Relaxed structures: Pt3Ni4

Films of Pt3Ni4 with (11-20) faces were cut to different thicknesses. Each has the bulk's composition, and bare surfaces. Indices refer to the conventional cell of the ordered crystal (R-3m). On the cubic axes of the simpler crystal in which Ni and Pt aren't told apart, (11-20) is of the type {110}. The in-plane lattice was held at the bulk's, and all atoms relaxed.

The (11-20) surface of Pt3Ni4 (R-3m), 4.0 Å film, spin-polarized, relaxed in r2SCAN:
21
Lattice="14.986 0.0152 0 -0.4767 4.5821 0 0 0 15.648" pbc="T T F"
Pt 2.262 1.01 6.525
Pt -0.238 2.291 6.504
Pt 12.248 3.587 6.525
Ni 10.458 0.282 6.655
Ni 8.316 1.607 6.701
Ni 6.194 2.99 6.701
Ni 4.052 4.315 6.655
Pt 0 0 7.824
Ni 6.4 0.68 7.824
Pt 12.449 1.287 7.824
Ni 4.29 2.04 7.824
Ni 10.219 2.557 7.824
Pt 2.06 3.311 7.824
Ni 8.109 3.917 7.824
Ni 8.316 1.607 8.947
Ni 6.194 2.99 8.947
Ni 10.458 0.282 8.992
Ni 4.052 4.315 8.992
Pt 2.262 1.01 9.123
Pt -0.238 2.291 9.144
Pt 12.248 3.587 9.123

The (11-20) surface of Pt3Ni4 (R-3m), 4.0 Å film, spin-polarized, relaxed in PBEsol:
21
Lattice="14.808 0.0055 0 -0.474 4.5558 0 0 0 15.648" pbc="T T F"
Pt 2.196 0.965 6.492
Pt -0.237 2.278 6.458
Pt 12.138 3.596 6.492
Ni 10.367 0.322 6.697
Ni 8.245 1.636 6.723
Ni 6.089 2.925 6.723
Ni 3.967 4.239 6.697
Pt 0 0 7.824
Ni 6.338 0.647 7.824
Pt 12.386 1.322 7.824
Ni 4.191 1.938 7.824
Ni 10.143 2.623 7.824
Pt 1.948 3.24 7.824
Ni 7.996 3.914 7.824
Ni 8.245 1.636 8.925
Ni 6.089 2.925 8.925
Ni 10.367 0.322 8.951
Ni 3.967 4.239 8.951
Pt 2.196 0.965 9.156
Pt -0.237 2.278 9.19
Pt 12.138 3.596 9.156

The (11-20) surface of Pt3Ni4 (R-3m), 5.3 Å film, spin-polarized, relaxed in r2SCAN:
28
Lattice="14.986 0.0152 0 -0.4767 4.5821 0 0 0 16.972" pbc="T T F"
Pt -0.238 2.291 6.425
Pt 2.251 0.953 6.454
Pt 12.259 3.644 6.454
Ni 10.465 0.329 6.735
Ni 4.044 4.268 6.735
Ni 8.34 1.652 6.826
Ni 6.17 2.946 6.826
Pt 0 0 7.729
Pt 12.511 1.353 7.726
Pt 1.998 3.244 7.726
Ni 6.407 0.666 7.801
Ni 4.221 1.954 7.794
Ni 10.289 2.643 7.794
Ni 8.102 3.931 7.801
Ni 10.527 0.352 9.178
Pt 2.236 0.953 9.246
Ni 8.34 1.64 9.171
Pt -0.238 2.291 9.243
Ni 6.169 2.957 9.171
Pt 12.273 3.644 9.246
Ni 3.982 4.245 9.178
Ni 6.408 0.655 10.146
Ni 8.101 3.943 10.146
Ni 4.283 1.977 10.237
Ni 10.227 2.62 10.237
Pt 0 0 10.547
Pt 12.497 1.353 10.518
Pt 2.012 3.244 10.518

The (11-20) surface of Pt3Ni4 (R-3m), 5.3 Å film, spin-polarized, relaxed in PBEsol:
28
Lattice="14.808 0.0055 0 -0.474 4.5558 0 0 0 16.972" pbc="T T F"
Pt -0.237 2.278 6.422
Pt 2.222 0.934 6.461
Pt 12.112 3.628 6.461
Ni 10.352 0.346 6.79
Ni 8.235 1.64 6.848
Ni 6.099 2.921 6.848
Ni 3.982 4.216 6.79
Pt 0 0 7.713
Pt 12.395 1.362 7.738
Pt 1.939 3.199 7.738
Ni 6.329 0.635 7.809
Ni 4.186 1.899 7.79
Ni 10.148 2.663 7.79
Ni 8.005 3.927 7.809
Ni 10.385 0.385 9.182
Pt 2.176 0.922 9.234
Ni 8.242 1.649 9.163
Ni 6.092 2.913 9.163
Pt 12.158 3.64 9.234
Ni 3.949 4.177 9.182
Pt -0.237 2.278 9.259
Ni 6.336 0.643 10.124
Ni 7.998 3.918 10.124
Ni 4.219 1.938 10.182
Ni 10.115 2.624 10.182
Pt 12.349 1.35 10.511
Pt 1.985 3.212 10.511
Pt 0 0 10.55

The (11-20) surface of Pt3Ni4 (R-3m), 6.6 Å film, spin-polarized, relaxed in r2SCAN:
35
Lattice="14.986 0.0152 0 -0.4767 4.5821 0 0 0 18.2959" pbc="T T F"
Pt -0.238 2.291 6.44
Pt 2.3 1.006 6.47
Pt 12.209 3.591 6.47
Ni 10.411 0.279 6.717
Ni 4.099 4.318 6.717
Ni 8.308 1.624 6.842
Ni 6.201 2.973 6.842
Pt 0 0 7.674
Pt 12.474 1.302 7.678
Pt 2.035 3.295 7.678
Ni 4.27 1.993 7.846
Ni 10.239 2.604 7.846
Ni 6.411 0.666 7.898
Ni 8.098 3.931 7.898
Ni 10.519 0.361 9.148
Pt 2.247 0.993 9.148
Ni 8.352 1.633 9.148
Pt -0.238 2.291 9.148
Ni 6.157 2.964 9.148
Pt 12.262 3.605 9.148
Ni 3.99 4.236 9.148
Ni 6.411 0.666 10.398
Ni 8.098 3.931 10.398
Ni 4.27 1.993 10.45
Ni 10.239 2.604 10.45
Pt 0 0 10.622
Pt 12.474 1.302 10.618
Pt 2.035 3.295 10.618
Ni 8.308 1.624 11.454
Ni 6.201 2.973 11.454
Ni 10.411 0.279 11.579
Ni 4.099 4.318 11.579
Pt 2.3 1.006 11.826
Pt 12.209 3.591 11.826
Pt -0.238 2.291 11.856

The (11-20) surface of Pt3Ni4 (R-3m), 6.6 Å film, spin-polarized, relaxed in PBEsol:
35
Lattice="14.808 0.0055 0 -0.474 4.5558 0 0 0 18.2959" pbc="T T F"
Pt -0.237 2.278 6.436
Pt 2.257 0.975 6.479
Pt 12.077 3.586 6.479
Ni 10.304 0.299 6.792
Ni 4.03 4.262 6.792
Ni 8.215 1.62 6.857
Ni 6.119 2.941 6.857
Pt 0 0 7.673
Pt 12.363 1.316 7.705
Pt 1.971 3.245 7.705
Ni 4.218 1.95 7.843
Ni 10.116 2.611 7.843
Ni 6.341 0.652 7.912
Ni 7.993 3.91 7.912
Ni 10.36 0.369 9.148
Pt 2.21 0.965 9.148
Ni 8.252 1.654 9.148
Pt -0.237 2.278 9.148
Ni 6.082 2.907 9.148
Pt 12.124 3.597 9.148
Ni 3.974 4.192 9.148
Ni 6.341 0.652 10.384
Ni 7.993 3.91 10.384
Ni 4.218 1.95 10.453
Ni 10.116 2.611 10.453
Pt 0 0 10.623
Pt 12.363 1.316 10.591
Pt 1.971 3.245 10.591
Ni 8.215 1.62 11.439
Ni 6.119 2.941 11.439
Ni 10.304 0.299 11.504
Ni 4.03 4.262 11.504
Pt 2.257 0.975 11.817
Pt 12.077 3.586 11.817
Pt -0.237 2.278 11.86
